Relaxed structures: C10H8N2

Hydrostatic pressure was applied to C10H8N2. The atoms and the lattice relaxed at each pressure.

C10H8N2 (P21/c), relaxed in HSE06+D3 (VASP):
{"group": "P2_1/c", "cell": {"a": 3.974, "b": 9.212, "c": 11.497, "beta": 90.27}, "sites": [["C", "4e", 0.0632, 0.6008, 0.2054], ["C", "4e", 0.3485, 0.5353, 0.3971], ["C", "4e", 0.366, 0.1092, 0.9313], ["C", "4e", 0.4605, 0.6973, 0.9268], ["C", "4e", 0.4814, 0.6481, 0.4647], ["H", "4e", 0.2003, 0.6591, 0.9257], ["H", "4e", 0.2544, 0.1926, 0.8771], ["H", "4e", 0.3969, 0.1278, 0.5144], ["H", "4e", 0.4421, 0.1837, 0.6611], ["N", "4e", 0.1932, 0.5688, 0.2932]]}

C10H8N2 (P21/c), relaxed in rVV10 (our DFT code):
{"group": "P2_1/c", "cell": {"a": 3.865, "b": 9.17, "c": 11.381, "beta": 91.34}, "sites": [["C", "4e", 0.0673, 0.6012, 0.7994], ["C", "4e", 0.3504, 0.535, 0.6047], ["C", "4e", 0.3689, 0.1114, 0.0699], ["C", "4e", 0.4586, 0.694, 0.075], ["C", "4e", 0.4804, 0.6499, 0.536], ["H", "4e", 0.1893, 0.6552, 0.0741], ["H", "4e", 0.2591, 0.1963, 0.1248], ["H", "4e", 0.3949, 0.1231, 0.4833], ["H", "4e", 0.4401, 0.1809, 0.3347], ["N", "4e", 0.1961, 0.5685, 0.7102]]}

C10H8N2 (P21/c), relaxed in BEEF-vdW (VASP):
{"group": "P2_1/c", "cell": {"a": 4.179, "b": 9.396, "c": 11.781, "beta": 90.29}, "sites": [["C", "4e", 0.0714, 0.5994, 0.2122], ["C", "4e", 0.3525, 0.5354, 0.3994], ["C", "4e", 0.3708, 0.1075, 0.9325], ["C", "4e", 0.4605, 0.7005, 0.9292], ["C", "4e", 0.4811, 0.6465, 0.4659], ["H", "4e", 0.2127, 0.6632, 0.9284], ["H", "4e", 0.2649, 0.1885, 0.879], ["H", "4e", 0.4032, 0.1326, 0.5134], ["H", "4e", 0.4473, 0.1869, 0.6567], ["N", "4e", 0.2005, 0.5682, 0.298]]}

C10H8N2 (P21/c), relaxed in r2SCAN+rVV10 (our DFT code):
{"group": "P2_1/c", "cell": {"a": 3.842, "b": 9.189, "c": 11.412, "beta": 92.03}, "sites": [["C", "4e", 0.0748, 0.6014, 0.7957], ["C", "4e", 0.3525, 0.5345, 0.6035], ["C", "4e", 0.3706, 0.1107, 0.0691], ["C", "4e", 0.458, 0.6967, 0.0747], ["C", "4e", 0.4807, 0.6486, 0.5357], ["H", "4e", 0.1873, 0.6603, 0.0763], ["H", "4e", 0.2623, 0.195, 0.1234], ["H", "4e", 0.4045, 0.1255, 0.4842], ["H", "4e", 0.4317, 0.1836, 0.3363], ["N", "4e", 0.2008, 0.568, 0.7077]]}

C10H8N2 (P21/c), at 1.5 GPa, relaxed in HSE06+D3 (VASP):
{"group": "P2_1/c", "cell": {"a": 3.748, "b": 9.06, "c": 11.098, "beta": 90.88}, "sites": [["C", "4e", 0.0628, 0.5979, 0.8067], ["C", "4e", 0.3487, 0.5342, 0.6071], ["C", "4e", 0.3698, 0.1122, 0.0714], ["C", "4e", 0.4539, 0.6938, 0.0773], ["C", "4e", 0.4777, 0.65, 0.537], ["H", "4e", 0.1783, 0.6552, 0.0768], ["H", "4e", 0.2589, 0.1982, 0.1271], ["H", "4e", 0.3958, 0.122, 0.4818], ["H", "4e", 0.4439, 0.1814, 0.3308], ["N", "4e", 0.1929, 0.5669, 0.7152]]}

C10H8N2 (P21/c), at 1.5 GPa, relaxed in rVV10 (our DFT code):
{"group": "P2_1/c", "cell": {"a": 3.673, "b": 9.054, "c": 11.064, "beta": 92.03}, "sites": [["C", "4e", 0.0684, 0.5989, 0.8103], ["C", "4e", 0.3512, 0.5342, 0.6085], ["C", "4e", 0.3716, 0.1136, 0.0723], ["C", "4e", 0.4566, 0.6915, 0.0788], ["C", "4e", 0.4787, 0.6513, 0.5375], ["H", "4e", 0.1738, 0.6522, 0.0782], ["H", "4e", 0.2616, 0.2004, 0.1285], ["H", "4e", 0.392, 0.1187, 0.4803], ["H", "4e", 0.4338, 0.18, 0.3281], ["N", "4e", 0.1968, 0.5672, 0.7177]]}

C10H8N2 (P21/c), at 1.5 GPa, relaxed in r2SCAN+D3(BJ) (our DFT code):
{"group": "P2_1/c", "cell": {"a": 3.661, "b": 9.041, "c": 11.058, "beta": 92.21}, "sites": [["C", "4e", 0.072, 0.5981, 0.808], ["C", "4e", 0.3517, 0.5334, 0.6078], ["C", "4e", 0.3734, 0.1136, 0.0717], ["C", "4e", 0.4518, 0.6935, 0.0789], ["C", "4e", 0.4772, 0.6504, 0.5375], ["H", "4e", 0.1685, 0.6566, 0.0796], ["H", "4e", 0.2651, 0.2003, 0.1274], ["H", "4e", 0.4031, 0.1201, 0.4805], ["H", "4e", 0.4353, 0.1817, 0.329], ["N", "4e", 0.1986, 0.5661, 0.7162]]}

C10H8N2 (P21/c), at 1.5 GPa, relaxed in BEEF-vdW (VASP):
{"group": "P2_1/c", "cell": {"a": 3.904, "b": 9.21, "c": 11.387, "beta": 90.77}, "sites": [["C", "4e", 0.0656, 0.5981, 0.7992], ["C", "4e", 0.3506, 0.5342, 0.6047], ["C", "4e", 0.3734, 0.111, 0.0701], ["C", "4e", 0.4519, 0.6962, 0.0748], ["C", "4e", 0.4766, 0.6488, 0.5358], ["H", "4e", 0.1864, 0.6593, 0.0754], ["H", "4e", 0.2675, 0.1949, 0.1251], ["H", "4e", 0.4066, 0.1255, 0.4836], ["H", "4e", 0.4469, 0.1833, 0.3361], ["N", "4e", 0.1962, 0.5665, 0.71]]}

C10H8N2 (P21/c), at 1.5 GPa, relaxed in r2SCAN+rVV10 (our DFT code):
{"group": "P2_1/c", "cell": {"a": 3.648, "b": 9.047, "c": 11.052, "beta": 92.5}, "sites": [["C", "4e", 0.0725, 0.5982, 0.8079], ["C", "4e", 0.3519, 0.5332, 0.6077], ["C", "4e", 0.3738, 0.1137, 0.0716], ["C", "4e", 0.4514, 0.6937, 0.0792], ["C", "4e", 0.477, 0.6503, 0.5376], ["H", "4e", 0.1665, 0.6572, 0.0805], ["H", "4e", 0.2655, 0.2005, 0.1273], ["H", "4e", 0.4054, 0.12, 0.4805], ["H", "4e", 0.4324, 0.1819, 0.3286], ["N", "4e", 0.1989, 0.5659, 0.7161]]}

C10H8N2 (P21/c), at 3 GPa, relaxed in HSE06+D3 (VASP):
{"group": "P2_1/c", "cell": {"a": 3.613, "b": 8.996, "c": 10.848, "beta": 91.14}, "sites": [["C", "4e", 0.0576, 0.5949, 0.8151], ["C", "4e", 0.3466, 0.533, 0.61], ["C", "4e", 0.3721, 0.114, 0.0731], ["C", "4e", 0.4444, 0.693, 0.0805], ["C", "4e", 0.4731, 0.6505, 0.5383], ["H", "4e", 0.1578, 0.6559, 0.0808], ["H", "4e", 0.2618, 0.2016, 0.1298], ["H", "4e", 0.4046, 0.1192, 0.4797], ["H", "4e", 0.4475, 0.1813, 0.3257], ["N", "4e", 0.1888, 0.5649, 0.7209]]}

C10H8N2 (P21/c), at 3 GPa, relaxed in rVV10 (our DFT code):
{"group": "P2_1/c", "cell": {"a": 3.563, "b": 8.99, "c": 10.856, "beta": 92.35}, "sites": [["C", "4e", 0.0665, 0.5975, 0.817], ["C", "4e", 0.3508, 0.5337, 0.6109], ["C", "4e", 0.3733, 0.1148, 0.074], ["C", "4e", 0.4537, 0.6904, 0.0813], ["C", "4e", 0.4766, 0.652, 0.5383], ["H", "4e", 0.1624, 0.6514, 0.0819], ["H", "4e", 0.2631, 0.2028, 0.131], ["H", "4e", 0.3942, 0.1162, 0.4789], ["H", "4e", 0.4295, 0.1799, 0.3241], ["N", "4e", 0.1954, 0.5666, 0.7223]]}

C10H8N2 (P21/c), at 3 GPa, relaxed in r2SCAN+D3(BJ) (our DFT code):
{"group": "P2_1/c", "cell": {"a": 3.547, "b": 8.97, "c": 10.821, "beta": 92.33}, "sites": [["C", "4e", 0.0668, 0.5958, 0.8159], ["C", "4e", 0.3495, 0.5324, 0.6105], ["C", "4e", 0.3742, 0.1152, 0.0732], ["C", "4e", 0.4455, 0.6925, 0.0822], ["C", "4e", 0.4741, 0.651, 0.5388], ["H", "4e", 0.153, 0.6562, 0.0829], ["H", "4e", 0.265, 0.2034, 0.1295], ["H", "4e", 0.4067, 0.1173, 0.4778], ["H", "4e", 0.4384, 0.1817, 0.3236], ["N", "4e", 0.1941, 0.5646, 0.7215]]}

C10H8N2 (P21/c), at 3 GPa, relaxed in BEEF-vdW (VASP):
{"group": "P2_1/c", "cell": {"a": 3.74, "b": 9.121, "c": 11.113, "beta": 91.37}, "sites": [["C", "4e", 0.0599, 0.5964, 0.8072], ["C", "4e", 0.3478, 0.5332, 0.6074], ["C", "4e", 0.3739, 0.113, 0.0716], ["C", "4e", 0.4449, 0.6947, 0.0782], ["C", "4e", 0.473, 0.6497, 0.5371], ["H", "4e", 0.1675, 0.6586, 0.0788], ["H", "4e", 0.2673, 0.1986, 0.1273], ["H", "4e", 0.4108, 0.1221, 0.4808], ["H", "4e", 0.4484, 0.1828, 0.3303], ["N", "4e", 0.191, 0.5649, 0.7154]]}

C10H8N2 (P21/c), at 3 GPa, relaxed in r2SCAN+rVV10 (our DFT code):
{"group": "P2_1/c", "cell": {"a": 3.539, "b": 8.975, "c": 10.819, "beta": 92.51}, "sites": [["C", "4e", 0.0651, 0.5953, 0.8157], ["C", "4e", 0.3487, 0.532, 0.6103], ["C", "4e", 0.3751, 0.1156, 0.073], ["C", "4e", 0.4412, 0.6927, 0.0824], ["C", "4e", 0.4723, 0.6509, 0.5389], ["H", "4e", 0.147, 0.6572, 0.083], ["H", "4e", 0.2663, 0.2041, 0.1293], ["H", "4e", 0.4119, 0.117, 0.4775], ["H", "4e", 0.4424, 0.1817, 0.3231], ["N", "4e", 0.1925, 0.5639, 0.7213]]}

C10H8N2 (P21/c), at 4.5 GPa, relaxed in HSE06+D3 (VASP):
{"group": "P2_1/c", "cell": {"a": 3.513, "b": 8.942, "c": 10.673, "beta": 91.41}, "sites": [["C", "4e", 0.0577, 0.5938, 0.8214], ["C", "4e", 0.3461, 0.5324, 0.6121], ["C", "4e", 0.3732, 0.1152, 0.0744], ["C", "4e", 0.4413, 0.6924, 0.0832], ["C", "4e", 0.4716, 0.651, 0.5393], ["H", "4e", 0.1464, 0.6562, 0.0848], ["H", "4e", 0.2626, 0.2037, 0.1317], ["H", "4e", 0.4085, 0.1169, 0.478], ["H", "4e", 0.4433, 0.1816, 0.3219], ["N", "4e", 0.1877, 0.5641, 0.725]]}

C10H8N2 (P21/c), at 4.5 GPa, relaxed in rVV10 (our DFT code):
{"group": "P2_1/c", "cell": {"a": 3.484, "b": 8.94, "c": 10.694, "beta": 92.56}, "sites": [["C", "4e", 0.0638, 0.5964, 0.8223], ["C", "4e", 0.3495, 0.5333, 0.6126], ["C", "4e", 0.3735, 0.1158, 0.075], ["C", "4e", 0.4514, 0.6898, 0.0835], ["C", "4e", 0.475, 0.6525, 0.5391], ["H", "4e", 0.1538, 0.6511, 0.0849], ["H", "4e", 0.2622, 0.2047, 0.1325], ["H", "4e", 0.3961, 0.1143, 0.4775], ["H", "4e", 0.4267, 0.1801, 0.3207], ["N", "4e", 0.1925, 0.5661, 0.7257]]}

C10H8N2 (P21/c), at 4.5 GPa, relaxed in r2SCAN+D3(BJ) (our DFT code):
{"group": "P2_1/c", "cell": {"a": 3.465, "b": 8.917, "c": 10.65, "beta": 92.38}, "sites": [["C", "4e", 0.0632, 0.5944, 0.8219], ["C", "4e", 0.3477, 0.5319, 0.6124], ["C", "4e", 0.3738, 0.1163, 0.0742], ["C", "4e", 0.4426, 0.6918, 0.0847], ["C", "4e", 0.4727, 0.6515, 0.5398], ["H", "4e", 0.1433, 0.656, 0.0861], ["H", "4e", 0.263, 0.2055, 0.1309], ["H", "4e", 0.4083, 0.1154, 0.476], ["H", "4e", 0.4378, 0.1819, 0.3197], ["N", "4e", 0.1905, 0.5638, 0.7253]]}

C10H8N2 (P21/c), at 4.5 GPa, relaxed in BEEF-vdW (VASP):
{"group": "P2_1/c", "cell": {"a": 3.615, "b": 9.053, "c": 10.923, "beta": 91.76}, "sites": [["C", "4e", 0.0587, 0.5957, 0.8136], ["C", "4e", 0.3466, 0.5326, 0.6094], ["C", "4e", 0.3734, 0.1143, 0.0727], ["C", "4e", 0.4434, 0.6936, 0.0808], ["C", "4e", 0.4721, 0.6503, 0.5382], ["H", "4e", 0.1569, 0.6577, 0.0822], ["H", "4e", 0.2653, 0.201, 0.129], ["H", "4e", 0.4107, 0.1196, 0.479], ["H", "4e", 0.4431, 0.1826, 0.3263], ["N", "4e", 0.1888, 0.5643, 0.7196]]}

C10H8N2 (P21/c), at 4.5 GPa, relaxed in r2SCAN+rVV10 (our DFT code):
{"group": "P2_1/c", "cell": {"a": 3.459, "b": 8.925, "c": 10.648, "beta": 92.48}, "sites": [["C", "4e", 0.0613, 0.5938, 0.8218], ["C", "4e", 0.3467, 0.5315, 0.6123], ["C", "4e", 0.3746, 0.1166, 0.0741], ["C", "4e", 0.4377, 0.6921, 0.0848], ["C", "4e", 0.4708, 0.6513, 0.5399], ["H", "4e", 0.1368, 0.6571, 0.0858], ["H", "4e", 0.2642, 0.2061, 0.1308], ["H", "4e", 0.4137, 0.1151, 0.4757], ["H", "4e", 0.4434, 0.1819, 0.3192], ["N", "4e", 0.1886, 0.5631, 0.7252]]}
